Relaxed structures: Hf2Si

In Hf2Si, every Si atom was replaced by Sn or Pb. Each began in the structure of Hf2Si, and the atoms and the lattice relaxed within its symmetry.

Hf2Si (I4/mcm), relaxed in r2SCAN (VASP):
{"group": "I4/mcm", "cell": {"a": 6.551, "c": 5.162}, "sites": [["Hf", "8h", 0.1565, 0.3435, 0.5], ["Si", "4a", 0, 0, 0.25]]}

Hf2Si (I4/mcm), relaxed in HSE06 (VASP):
{"group": "I4/mcm", "cell": {"a": 6.549, "c": 5.159}, "sites": [["Hf", "8h", 0.1562, 0.3438, 0.5], ["Si", "4a", 0, 0, 0.25]]}

Hf2Sn (I4/mcm), relaxed in PBEsol (VASP):
{"group": "I4/mcm", "cell": {"a": 6.817, "c": 5.556}, "sites": [["Hf", "8h", 0.1491, 0.3509, 0.5], ["Sn", "4a", 0, 0, 0.25]]}

Hf2Sn (I4/mcm), relaxed in HSE06 (VASP):
{"group": "I4/mcm", "cell": {"a": 6.864, "c": 5.576}, "sites": [["Hf", "8h", 0.1495, 0.3505, 0.5], ["Sn", "4a", 0, 0, 0.25]]}

Hf2Pb (I4/mcm), relaxed in r2SCAN (VASP):
{"group": "I4/mcm", "cell": {"a": 6.919, "c": 5.74}, "sites": [["Hf", "8h", 0.1474, 0.3526, 0], ["Pb", "4a", 0, 0, 0.25]]}

Hf2Pb (I4/mcm), relaxed in PBEsol (VASP):
{"group": "I4/mcm", "cell": {"a": 6.866, "c": 5.709}, "sites": [["Hf", "8h", 0.1472, 0.3528, 0], ["Pb", "4a", 0, 0, 0.25]]}

Hf2Pb (I4/mcm), relaxed in HSE06 (VASP):
{"group": "I4/mcm", "cell": {"a": 6.907, "c": 5.729}, "sites": [["Hf", "8h", 0.1478, 0.3522, 0], ["Pb", "4a", 0, 0, 0.25]]}
